Hexagonal Ti4CuInN2 from first principles

Ti4CuInN2 was modelled from Ti4CuGaN2 (P-6m2) by replacing Ga by In.

We optimised the atoms and lattice with plane-wave r2SCAN, keeping the symmetry. For comparison we relaxed it with PBEsol.

Computing times, on virtual CPUs of a shared AMD EPYC server
Method | k-points | One run
r2SCAN | 14×14×3 | 52 s on 1 CPU
PBEsol | 14×14×3 | 27 s on 1 CPU
r2SCAN+D3(BJ)-ATM+SOC | 14×14×3 | 1.8 min on 1 CPU
HSE06 | 11×11×3 | 77 s on 6 CPUs
PBEsol+DMFT (w2dynamics) | 18×18×4 | not given
One run is the wall time to compute the 8-atom cell from scratch, at fixed geometry with those k-points, plus any analysis of its bands, orbitals and charges, which differs between methods. DMFT's k-points and times are for primitive cells, which can have fewer atoms, and one run covers its bands and all the iterations of its loop.

The resistivity is only the part that phonons cause in a perfect, ordered crystal, by the Boltzmann equation with harmonic phonons and no thermal expansion. In tests, half of 74 compounds measured 1.1 to 2 times r2SCAN's value, or 1.2 to 2.1 times PBEsol's, in part from their defects. A quarter measured more, carbides often several times as much, and a few about a third less than was computed. The mean over directions is the inverse of the mean conductivity, and is near a polycrystal's value.

Property | Method and value
Formation energy (eV/atom) | r2SCAN gives −1.101, PBEsol gives −1.102
Volume per atom (Å³) | r2SCAN gives 13.35, PBEsol gives 13.08
Resistivity from phonons at 300 K (mean over directions), in μΩ cm | r2SCAN gives 61.4, PBEsol gives 65.8
Bulk modulus (GPa) | PBEsol gives 159

It has no band gap in r2SCAN, and the states at the Fermi level are mainly Ti d. It has none in HSE06 either. Dynamical mean-field theory (PBEsol+DMFT in w2dynamics; U = 4.6 eV and J = 0.57 eV on Ti d; a static U of 6 eV on N p) describes the paramagnet at 600 K. Such results depend on U and J, and some true Mott insulators stay metals. The paramagnet is a Fermi liquid. It has a mass enhancement of 1.2 and no large unscreened d moment.

At 0 K, r2SCAN finds no imaginary vibration in a supercell of 400 atoms.

The crystal is hexagonal (P-6m2). Its primitive cell in fractional coordinates:
a, b, c = 3.027, 3.027, 13.452 Å; α, β, γ = 90°, 90°, 120°
N 0.6667 0.3333 0.2378
N 0.6667 0.3333 0.7622
Ti 0 0 0.3215
Ti 0 0 0.6785
Ti 0.3333 0.6667 0.153
Ti 0.3333 0.6667 0.847
Cu 0 0 0
In 0.3333 0.6667 0.5